Crystal record: Ru6AgNi (P-6m2)

This crystal was derived from Co6PtNi (P-6m2; itself made from Co3Ni by substitution) by replacing Pt by Ag, then replacing Co by Ru.

How was it computed?
Structure relaxed by PBEsol in the program VASP. Relaxed separately: the machine-learned potential MACE-MPA-0.

Computing times, on virtual CPUs of a shared AMD EPYC server
Method | k-points | One run
PBEsol (VASP) | 9×9×10 | 2.8 min on 2 CPUs
revTPSS (VASP) | 9×9×10 | 6.6 min on 4 CPUs
MACE-MPA-0 | n/a | under 1 s on 1 CPU
One run is the wall time to compute the 8-atom cell from scratch, at fixed geometry with those k-points, plus any analysis of its bands, orbitals and charges, which differs between methods.

The properties listed below are for a state with no moment on Ni. The density of states is a broadened average over interpolated bands, and can be 20% or more from the value at the Fermi level itself.

Where are the atoms?
data_Ru6AgNi
_symmetry_space_group_name_H-M 'P-6m2'
_symmetry_Int_Tables_number 187
_cell_length_a 5.381
_cell_length_b 5.381
_cell_length_c 4.263
_cell_angle_alpha 90
_cell_angle_beta 90
_cell_angle_gamma 120
loop_
_atom_site_label
_atom_site_fract_x
_atom_site_fract_y
_atom_site_fract_z
Ru1 0.1664 0.3328 0
Ru2 0.3438 0.1719 0.5
Ni1 0.6667 0.3333 0
Ag1 0.3333 0.6667 0.5

What does the calculation predict?
Formation energy (eV/atom): PBEsol gives 0.368, MACE-MPA-0 gives 0.342
Volume per atom (Å³): PBEsol gives 13.36, MACE-MPA-0 gives 13.80
Bulk modulus (GPa): MACE-MPA-0 gives 269
Density of states at E_F (states/eV per atom): PBEsol gives 1.52

It has no band gap in PBEsol, and the states at the Fermi level are mainly Ru d.

What is known of its stability?
At 0 K, MACE-MPA-0 finds no imaginary vibration in a supercell of 64 atoms. In PBEsol it is unstable against its elements.